Relaxed structures: Zn3Sb2

In Zn3Sb2, one Sb atom in 12 (site 2 of 2) was replaced by S or Te. All runs used one cell of 30 atoms, in which the atoms and the lattice relaxed.

Zn3Sb2 (P-1), relaxed in r2SCAN:
{"group": "P-1", "cell": {"a": 4.433, "b": 7.622, "c": 8.55, "alpha": 113.79, "beta": 104.98, "gamma": 90.04}, "sites": [["Sb", "2i", 0.1319, 0.7995, 0.2695], ["Sb", "2i", 0.3875, 0.7067, 0.7725], ["Zn", "2i", 0.04, 0.3825, 0.0822], ["Zn", "2i", 0.2097, 0.5493, 0.4204], ["Zn", "2i", 0.3674, 0.0271, 0.7293]]}

S substituting for Sb (site 2 of 2) in Zn3Sb2 (P-1), 1 in 12, relaxed in r2SCAN:
30
Lattice="4.912 -2.2459 6.79 3.2394 -4.4491 -6.7833 8.1284 6.6676 -0.0142" pbc="T T T"
Sb 4.125 -2.266 -4.55
Zn 6.559 -1.532 -4.011
Zn 10.845 2.09 -4.006
Zn 5.075 -4.482 -3.01
Zn 4.902 0.277 -2.849
Zn 8.525 -2.458 -2.552
Zn 8.665 2.089 -2.621
S 7.277 -4.486 -2.153
Sb 7.341 -0.084 -1.859
Sb 11.097 2.215 -1.255
Sb 10.846 -2.231 -1.186
Sb 2.672 0.003 -1.218
Zn 10.1 4.374 -0.219
Zn 6.148 -4.485 -0.061
Zn 10.188 -4.47 -0.072
Zn 5.33 -0.009 -0.076
Zn 5.43 4.362 -0.089
Zn 10.42 0.052 -0.023
Sb 5.518 -2.276 1.196
Sb 13.708 -0.043 1.158
Sb 5.367 2.173 1.331
Sb 9.063 0.013 2.22
Sb 9.188 4.392 2.232
Zn 11.636 0.811 2.512
Zn 11.617 3.396 2.473
Zn 7.566 2.28 2.735
Zn 7.576 -2.317 2.801
Zn 9.804 2.088 3.975
Zn 5.232 -2.07 4.107
Sb 12.378 2.179 4.957

S substituting for Sb (site 2 of 2) in Zn3Sb2 (P-1), 1 in 12, relaxed in PBEsol:
30
Lattice="4.819 -2.2425 6.6437 3.277 -4.4249 -6.703 8.0447 6.6052 -0.0819" pbc="T T T"
Sb 4.059 -2.24 -4.503
Zn 6.519 -1.531 -4.007
Zn 10.757 2.052 -3.99
Zn 5.109 -4.41 -3.056
Zn 4.923 0.27 -2.846
Zn 8.5 -2.482 -2.599
Zn 8.631 2.044 -2.622
S 7.286 -4.488 -2.208
Sb 7.364 -0.129 -1.826
Sb 11.095 2.213 -1.265
Sb 10.802 -2.204 -1.211
Sb 2.656 0.014 -1.188
Zn 9.98 4.33 -0.278
Zn 6.022 -4.495 -0.202
Zn 5.256 -0.025 -0.171
Zn 5.402 4.309 -0.174
Zn 10.13 -4.435 -0.112
Zn 10.373 0.066 -0.048
Sb 13.553 -0.084 1.007
Sb 5.46 -2.288 1.069
Sb 5.272 2.138 1.236
Sb 8.892 0.002 2.107
Zn 11.469 3.264 2.217
Sb 9.06 4.353 2.16
Zn 11.493 0.707 2.429
Zn 7.465 -2.28 2.729
Zn 7.437 2.267 2.678
Zn 9.71 2.071 3.83
Zn 5.136 -2.083 3.924
Sb 12.298 2.141 4.801

Te substituting for Sb (site 2 of 2) in Zn3Sb2 (P-1), 1 in 12, relaxed in r2SCAN:
30
Lattice="4.9718 -2.0494 6.9144 3.1312 -4.4439 -6.9304 8.3769 6.8236 0.1286" pbc="T T T"
Zn 8.971 0.293 -6.701
Sb 4.165 -2.31 -4.802
Zn 10.987 2.301 -4.14
Zn 6.536 -1.888 -3.724
Zn 4.973 -4.587 -3.225
Zn 4.933 0.108 -3.024
Zn 8.851 -1.835 -2.51
Zn 8.905 2.528 -2.519
Te 7.317 -4.098 -1.872
Sb 7.34 0.296 -1.864
Sb 11.193 -2.216 -1.328
Sb 2.874 -0.124 -1.324
Sb 11.301 2.196 -1.293
Zn 10.351 -4.386 -0.186
Zn 10.603 -0.004 -0.126
Zn 10.642 4.418 -0.144
Zn 5.479 -4.107 0.121
Zn 5.644 0.34 0.157
Sb 5.354 -1.887 1.436
Sb 13.653 0.464 1.49
Sb 5.409 2.527 1.505
Sb 9.183 4.492 2.017
Sb 9.176 0.086 2.06
Zn 7.654 -2.18 2.709
Zn 7.726 2.277 2.709
Zn 11.599 4.554 3.093
Zn 11.603 0.253 3.153
Zn 10.036 2.363 3.764
Zn 5.494 -1.989 4.287
Sb 12.377 2.626 5.037

Te substituting for Sb (site 2 of 2) in Zn3Sb2 (P-1), 1 in 12, relaxed in PBEsol:
30
Lattice="4.7708 -2.0516 6.6035 3.2093 -4.3708 -6.743 8.2489 6.7506 -0.0523" pbc="T T T"
Sb 4.178 -2.398 -4.835
Zn 10.949 2.123 -4.348
Zn 6.429 -1.942 -3.508
Zn 5.071 -4.468 -3.133
Zn 4.938 0.122 -3.016
Zn 8.792 -1.628 -2.51
Zn 8.813 2.663 -2.548
Sb 7.299 0.448 -1.756
Te 7.34 -3.847 -1.645
Sb 11.103 -2.408 -1.598
Sb 11.168 1.941 -1.558
Sb 2.833 -0.339 -1.414
Zn 10.929 4.16 -0.178
Zn 13.421 -1.541 -0.134
Zn 10.907 -0.23 -0.149
Zn 5.247 0.537 -0.065
Zn 5.156 -3.854 -0.047
Zn 2.699 1.87 -0.043
Sb 13.354 0.676 1.229
Sb 5.137 -1.644 1.346
Sb 5.146 2.698 1.4
Sb 8.884 4.267 1.472
Sb 8.961 -0.08 1.626
Zn 7.53 2.086 2.273
Zn 7.475 -2.298 2.372
Zn 11.21 4.536 2.771
Zn 11.308 0.227 2.882
Zn 9.842 2.326 3.329
Zn 5.215 -1.794 4.134
Sb 12.103 2.716 4.774
